Relaxed structures: Nb6InSn

In Nb6InSn, every Nb atom was replaced by Ti, V, Ta or W. Each began in the structure of Nb6InSn, and the atoms and the lattice relaxed within its symmetry.

Nb6InSn (Pm-3), relaxed in r2SCAN (VASP):
{"group": "Pm-3", "cell": {"a": 5.305}, "sites": [["In", "1a", 0, 0, 0], ["Nb", "6f", 0, 0.5, 0.2523], ["Sn", "1b", 0.5, 0.5, 0.5]]}

Ti6InSn (Pm-3), relaxed in PBEsol (VASP):
{"group": "Pm-3", "cell": {"a": 5.179}, "sites": [["In", "1a", 0, 0, 0], ["Sn", "1b", 0.5, 0.5, 0.5], ["Ti", "6f", 0, 0.5, 0.2493]]}

V6InSn (Pm-3), relaxed in PBEsol (VASP):
{"group": "Pm-3", "cell": {"a": 4.904}, "sites": [["In", "1a", 0, 0, 0], ["Sn", "1b", 0.5, 0.5, 0.5], ["V", "6f", 0, 0.5, 0.2519]]}

W6InSn (Pm-3), relaxed in PBEsol (VASP):
{"group": "Pm-3", "cell": {"a": 5.09}, "sites": [["In", "1a", 0, 0, 0], ["Sn", "1b", 0.5, 0.5, 0.5], ["W", "6f", 0, 0.5, 0.2501]]}

W6InSn (Pm-3), held on the lattice of Nb6InSn, relaxed in r2SCAN (VASP):
{"group": "Pm-3", "cell": {"a": 5.305}, "sites": [["In", "1a", 0, 0, 0], ["Sn", "1b", 0.5, 0.5, 0.5], ["W", "6f", 0, 0.5, 0.2502]]}

W6InSn (Pm-3), held on the lattice of Nb6InSn, relaxed in PBEsol (VASP):
{"group": "Pm-3", "cell": {"a": 5.258}, "sites": [["In", "1a", 0, 0, 0], ["Sn", "1b", 0.5, 0.5, 0.5], ["W", "6f", 0, 0.5, 0.2503]]}
